Relaxed structures: In4AlSb5

Films of In4AlSb5 with (010) faces were cut to different thicknesses. Each has the bulk's composition, and bare surfaces. Indices refer to the conventional cell of the ordered crystal (Cm). On the cubic axes of the simpler crystal in which Al and In aren't told apart, (010) is of the type {110}. The in-plane lattice was held at the bulk's, and all atoms relaxed.

In4AlSb5 (Cm), relaxed in r2SCAN:
{"group": "Cm", "cell": {"a": 15.176, "b": 4.589, "c": 11.209, "beta": 119.57}, "sites": [["Al", "2a", 0.1995, 0, 0.8], ["In", "2a", 0.1026, 0.5, 0.4076], ["In", "2a", 0.298, 0.5, 0.1928], ["In", "2a", 0.4028, 0, 0.6022], ["In", "2a", 0.497, 0.5, 0.9972], ["Sb", "2a", 0.002, 0, 0.253], ["Sb", "2a", 0.1087, 0.5, 0.6651], ["Sb", "2a", 0.1969, 0, 0.0371], ["Sb", "2a", 0.3019, 0.5, 0.4479], ["Sb", "2a", 0.3907, 0, 0.8471]]}

The (010) surface of In4AlSb5 (Cm), 4.6 Å film, relaxed in r2SCAN:
20
Lattice="13.7138 -0.005 0 -3.0363 10.7898 0 0 0 15.2856" pbc="T T F"
Sb 9.387 1.517 6.095
Sb 4.736 7.991 6.089
Sb 10.848 5.913 6.237
Sb 3.286 3.562 6.265
Sb -1.162 10.265 6.257
In 6.631 9.737 7.237
In 11.166 3.327 7.334
In 5.115 5.467 7.292
Al 3.602 1.164 7.373
In -0.98 7.679 7.392
In 7.395 2.282 7.893
Al 8.94 6.557 7.912
In 13.49 0.069 7.994
In 1.292 4.344 8.049
In 2.791 8.724 7.951
Sb 5.51 0.521 9.048
Sb 7.213 4.868 9.029
Sb 8.625 8.954 9.02
Sb -0.603 2.598 9.197
Sb 1.012 6.914 9.191

The (010) surface of In4AlSb5 (Cm), 4.6 Å film, relaxed in PBEsol:
20
Lattice="13.6321 0.0006 0 -3.0138 10.7338 0 0 0 15.2856" pbc="T T F"
Sb 9.323 1.509 6.103
Sb 4.715 7.954 6.101
Sb 10.792 5.882 6.205
Sb -1.144 10.215 6.242
Sb 3.283 3.543 6.258
In 11.091 3.319 7.335
In 5.087 5.442 7.311
In 6.594 9.691 7.261
Al 3.579 1.159 7.399
In -0.982 7.641 7.385
In 7.341 2.275 7.901
Al 8.888 6.527 7.887
In 13.41 0.076 7.975
In 1.285 4.324 8.025
In 2.768 8.685 7.95
Sb 7.179 4.848 9.043
Sb 8.592 8.91 9.028
Sb 5.483 0.515 9.08
Sb -0.594 2.586 9.185
Sb 1 6.875 9.183

The (010) surface of In4AlSb5 (Cm), 6.9 Å film, relaxed in r2SCAN:
30
Lattice="13.7138 -0.005 0 -3.0363 10.7898 0 0 0 17.5712" pbc="T T F"
Sb 9.059 1.605 6.186
Sb 3.077 3.625 6.219
Sb 4.514 8.082 6.187
Sb -1.42 10.372 6.221
Sb 10.51 6.043 6.325
In 11.13 3.359 6.927
In 5.132 5.431 6.919
In -0.989 7.683 6.948
In 6.662 9.752 6.914
Al 3.598 1.153 7.021
Sb 5.482 0.489 8.786
In 7.903 2.067 8.786
Sb -0.573 2.622 8.786
In 1.865 4.123 8.786
Sb 7.188 4.846 8.786
Al 9.424 6.402 8.786
Sb 1.02 6.879 8.786
In 3.356 8.526 8.786
Sb 8.666 9.008 8.786
In -2.702 10.698 8.786
Al 3.598 1.153 10.55
In 11.13 3.359 10.644
In -0.989 7.683 10.623
In 5.132 5.431 10.652
In 6.662 9.752 10.657
Sb 10.51 6.043 11.246
Sb -1.42 10.372 11.35
Sb 9.059 1.605 11.385
Sb 3.077 3.625 11.352
Sb 4.514 8.082 11.385

The (010) surface of In4AlSb5 (Cm), 6.9 Å film, relaxed in PBEsol:
30
Lattice="13.6321 0.0006 0 -3.0138 10.7338 0 0 0 17.5712" pbc="T T F"
Sb 8.999 1.6 6.191
Sb 3.047 3.612 6.222
Sb 4.483 8.046 6.193
Sb -1.417 10.326 6.225
Sb 10.442 6.019 6.323
In 5.093 5.407 6.946
In 6.62 9.707 6.943
In 11.056 3.348 6.953
In -0.992 7.65 6.976
Al 3.569 1.154 7.059
Sb 5.479 0.48 8.786
In 7.883 2.058 8.786
Sb -0.558 2.605 8.786
In 1.876 4.096 8.786
Sb 7.156 4.822 8.786
Al 9.395 6.362 8.786
Sb 1.024 6.841 8.786
In 3.359 8.472 8.786
Sb 8.631 8.96 8.786
In -2.663 10.636 8.786
Al 3.569 1.154 10.512
In 11.056 3.348 10.618
In 5.093 5.407 10.625
In -0.992 7.65 10.595
In 6.62 9.707 10.628
Sb 10.442 6.019 11.248
Sb 3.047 3.612 11.349
Sb -1.417 10.326 11.346
Sb 8.999 1.6 11.38
Sb 4.483 8.046 11.378

The (010) surface of In4AlSb5 (Cm), 9.1 Å film, relaxed in r2SCAN:
40
Lattice="13.7138 -0.005 0 -3.0363 10.7898 0 0 0 19.8569" pbc="T T F"
Sb 9.076 1.598 6.142
Sb 4.513 8.084 6.135
Sb 3.102 3.628 6.176
Sb -1.406 10.37 6.174
Sb 10.502 6.031 6.295
In 5.069 5.468 7.04
In 6.588 9.768 7.03
Al 3.527 1.184 7.121
In 11.065 3.375 7.057
In -1.073 7.71 7.067
In 7.769 2.1 8.623
In 1.743 4.19 8.614
In 3.196 8.605 8.606
In -2.834 10.731 8.616
Al 9.318 6.423 8.667
Sb 5.38 0.538 8.904
Sb -0.633 2.648 8.868
Sb 7.117 4.869 8.872
Sb 0.928 6.913 8.865
Sb 8.596 9.015 8.852
Sb 9.303 1.515 10.992
Sb 3.257 3.622 11.005
Sb 10.719 5.931 10.953
Sb 4.706 8.041 10.989
Sb -1.258 10.267 10.985
Al 3.979 1.03 11.19
In 5.541 5.334 11.241
In -0.606 7.497 11.234
In 7.081 9.583 11.243
In 11.571 3.208 11.251
Al 8.866 6.576 12.736
In 13.444 0.07 12.816
In 7.302 2.313 12.79
In 1.249 4.376 12.827
In 2.689 8.772 12.8
Sb 5.163 0.639 13.562
Sb 12.888 2.687 13.722
Sb 6.97 4.973 13.682
Sb 0.701 6.995 13.715
Sb 8.441 9.02 13.681

The (010) surface of In4AlSb5 (Cm), 9.1 Å film, relaxed in PBEsol:
40
Lattice="13.6321 0.0006 0 -3.0138 10.7338 0 0 0 19.8569" pbc="T T F"
Sb 4.492 8.045 6.146
Sb 9.019 1.591 6.157
Sb 3.083 3.613 6.179
Sb -1.401 10.32 6.182
Sb 10.443 6.005 6.285
In 10.988 3.367 7.093
In 5.032 5.443 7.078
In -1.076 7.677 7.102
In 6.545 9.723 7.072
Al 3.49 1.186 7.169
In 7.73 2.092 8.628
In 1.74 4.167 8.61
In 3.187 8.561 8.605
In -2.811 10.673 8.616
Al 9.279 6.387 8.656
Sb 5.361 0.534 8.927
Sb -0.624 2.634 8.883
Sb 7.082 4.846 8.891
Sb 0.93 6.876 8.877
Sb 8.554 8.968 8.873
Sb 10.67 5.901 10.93
Sb 9.253 1.509 10.98
Sb 3.245 3.601 10.984
Sb 4.685 8.001 10.973
Sb -1.24 10.213 10.966
Al 3.97 1.02 11.201
In 5.512 5.307 11.241
In -0.593 7.459 11.229
In 7.049 9.534 11.247
In 11.51 3.194 11.252
Al 8.799 6.553 12.688
In 13.355 0.076 12.779
In 7.247 2.311 12.755
In 1.236 4.356 12.785
In 2.665 8.733 12.764
Sb 5.134 0.638 13.572
Sb 12.815 2.678 13.711
Sb 6.922 4.954 13.675
Sb 0.697 6.958 13.7
Sb 8.392 8.98 13.677
